Relaxed structures: Ir7Ga

In Ir7Ga, every Ga atom was replaced by Zn, Cd, In or Sn. Each began in the structure of Ir7Ga, and the atoms and the lattice relaxed within its symmetry.

Ir7Ga (Fm-3m), relaxed in rMS-RPBEl (VASP):
{"group": "Fm-3m", "cell": {"a": 7.651}, "sites": [["Ga", "4b", 0, 0, 0.5], ["Ir", "4a", 0, 0, 0], ["Ir", "24d", 0, 0.25, 0.25]]}

Ir7Ga (Fm-3m), relaxed in HSE06 (our DFT code):
{"group": "Fm-3m", "cell": {"a": 7.651}, "sites": [["Ga", "4b", 0, 0, 0.5], ["Ir", "4a", 0, 0, 0], ["Ir", "24d", 0, 0.25, 0.25]]}

Ir7Ga (Fm-3m), relaxed in rev-vdW-DF2 (CP2K):
{"group": "Fm-3m", "cell": {"a": 7.703}, "sites": [["Ga", "4b", 0, 0, 0.5], ["Ir", "4a", 0, 0, 0], ["Ir", "24d", 0, 0.25, 0.25]]}

Ir7Zn (Fm-3m), relaxed in rMS-RPBEl (VASP):
{"group": "Fm-3m", "cell": {"a": 7.639}, "sites": [["Ir", "4a", 0, 0, 0], ["Ir", "24d", 0, 0.25, 0.25], ["Zn", "4b", 0, 0, 0.5]]}

Ir7Zn (Fm-3m), relaxed in HSE06 (our DFT code):
{"group": "Fm-3m", "cell": {"a": 7.642}, "sites": [["Ir", "4a", 0, 0, 0], ["Ir", "24d", 0, 0.25, 0.25], ["Zn", "4b", 0, 0, 0.5]]}

Ir7Cd (Fm-3m), relaxed in PBEsol (our DFT code):
{"group": "Fm-3m", "cell": {"a": 7.738}, "sites": [["Cd", "4b", 0, 0, 0.5], ["Ir", "4a", 0, 0, 0], ["Ir", "24d", 0, 0.25, 0.25]]}

Ir7Cd (Fm-3m), relaxed in rMS-RPBEl (VASP):
{"group": "Fm-3m", "cell": {"a": 7.74}, "sites": [["Cd", "4b", 0, 0, 0.5], ["Ir", "4a", 0, 0, 0], ["Ir", "24d", 0, 0.25, 0.25]]}

Ir7Cd (Fm-3m), relaxed in HSE06 (our DFT code):
{"group": "Fm-3m", "cell": {"a": 7.737}, "sites": [["Cd", "4b", 0, 0, 0.5], ["Ir", "4a", 0, 0, 0], ["Ir", "24d", 0, 0.25, 0.25]]}

Ir7In (Fm-3m), relaxed in rMS-RPBEl (VASP):
{"group": "Fm-3m", "cell": {"a": 7.751}, "sites": [["In", "4b", 0, 0, 0.5], ["Ir", "4a", 0, 0, 0], ["Ir", "24d", 0, 0.25, 0.25]]}

Ir7Sn (Fm-3m), relaxed in rMS-RPBEl (VASP):
{"group": "Fm-3m", "cell": {"a": 7.755}, "sites": [["Ir", "4a", 0, 0, 0], ["Ir", "24d", 0, 0.25, 0.25], ["Sn", "4b", 0, 0, 0.5]]}

Ir7Sn (Fm-3m), relaxed in HSE06 (our DFT code):
{"group": "Fm-3m", "cell": {"a": 7.755}, "sites": [["Ir", "4a", 0, 0, 0], ["Ir", "24d", 0, 0.25, 0.25], ["Sn", "4b", 0, 0, 0.5]]}

Ir7Sn (Fm-3m), relaxed in rev-vdW-DF2 (CP2K):
{"group": "Fm-3m", "cell": {"a": 7.826}, "sites": [["Ir", "4a", 0, 0, 0], ["Ir", "24d", 0, 0.25, 0.25], ["Sn", "4b", 0, 0, 0.5]]}

Ir7Cd (Fm-3m), held on the lattice of Ir7Ga, relaxed in r2SCAN (our DFT code):
{"group": "Fm-3m", "cell": {"a": 7.683}, "sites": [["Cd", "4b", 0, 0, 0.5], ["Ir", "4a", 0, 0, 0], ["Ir", "24d", 0, 0.25, 0.25]]}

Ir7Cd (Fm-3m), held on the lattice of Ir7Ga, relaxed in PBEsol (our DFT code):
{"group": "Fm-3m", "cell": {"a": 7.657}, "sites": [["Cd", "4b", 0, 0, 0.5], ["Ir", "4a", 0, 0, 0], ["Ir", "24d", 0, 0.25, 0.25]]}

Ir7Cd (Fm-3m), held on the lattice of Ir7Ga, relaxed in rMS-RPBEl (VASP):
{"group": "Fm-3m", "cell": {"a": 7.651}, "sites": [["Cd", "4b", 0, 0, 0.5], ["Ir", "4a", 0, 0, 0], ["Ir", "24d", 0, 0.25, 0.25]]}

Ir7Cd (Fm-3m), held on the lattice of Ir7Ga, relaxed in HSE06 (our DFT code):
{"group": "Fm-3m", "cell": {"a": 7.651}, "sites": [["Cd", "4b", 0, 0, 0.5], ["Ir", "4a", 0, 0, 0], ["Ir", "24d", 0, 0.25, 0.25]]}
